Relaxed structures: MnSiO4

In MnSiO4, one Mn atom in 6 was replaced by Al or Fe. All runs used one cell of 36 atoms, in which the atoms and the lattice relaxed.

MnSiO4 (Cmmm), spin-polarized, relaxed in PBE (VASP):
{"group": "Cmmm", "cell": {"a": 6.164, "b": 6.186, "c": 2.755}, "sites": [["Mn", "2a", 0, 0, 0], ["O", "4g", 0.1853, 0.5, 0], ["O", "4j", 0, 0.2048, 0.5], ["Si", "2c", 0, 0.5, 0.5]]}

Al substituting for Mn in MnSiO4 (Cmmm), 1 in 6, spin-polarized, relaxed in PBE (VASP):
{"group": "Immm", "cell": {"a": 6.151, "b": 6.158, "c": 16.565}, "sites": [["Al", "2a", 0, 0, 0], ["Mn", "2c", 0, 0, 0.5], ["Mn", "4i", 0, 0, 0.1655], ["Mn", "4i", 0, 0, 0.3327], ["O", "4g", 0, 0.3124, 0], ["O", "4h", 0, 0.3142, 0.5], ["O", "8l", 0, 0.3136, 0.3322], ["O", "8l", 0, 0.3147, 0.166], ["O", "8m", 0.2038, 0, 0.4167], ["O", "8m", 0.2051, 0, 0.2497], ["O", "8m", 0.2056, 0, 0.0837], ["Si", "4j", 0, 0.5, 0.0811], ["Si", "4j", 0, 0.5, 0.2493], ["Si", "4j", 0, 0.5, 0.4154]]}

Fe substituting for Mn in MnSiO4 (Cmmm), 1 in 6, spin-polarized, relaxed in PBE (VASP):
{"group": "Immm", "cell": {"a": 6.156, "b": 6.167, "c": 16.555}, "sites": [["Fe", "2a", 0, 0, 0], ["Mn", "2c", 0, 0, 0.5], ["Mn", "4i", 0, 0, 0.1665], ["Mn", "4i", 0, 0, 0.3332], ["O", "4e", 0.1863, 0.5, 0.5], ["O", "4f", 0.1853, 0.5, 0], ["O", "8l", 0, 0.2028, 0.0833], ["O", "8l", 0, 0.2049, 0.4168], ["O", "8l", 0, 0.2051, 0.2502], ["O", "8m", 0.1853, 0.5, 0.1664], ["O", "8m", 0.1854, 0.5, 0.3333], ["Si", "4j", 0, 0.5, 0.0832], ["Si", "4j", 0, 0.5, 0.2501], ["Si", "4j", 0, 0.5, 0.4164]]}
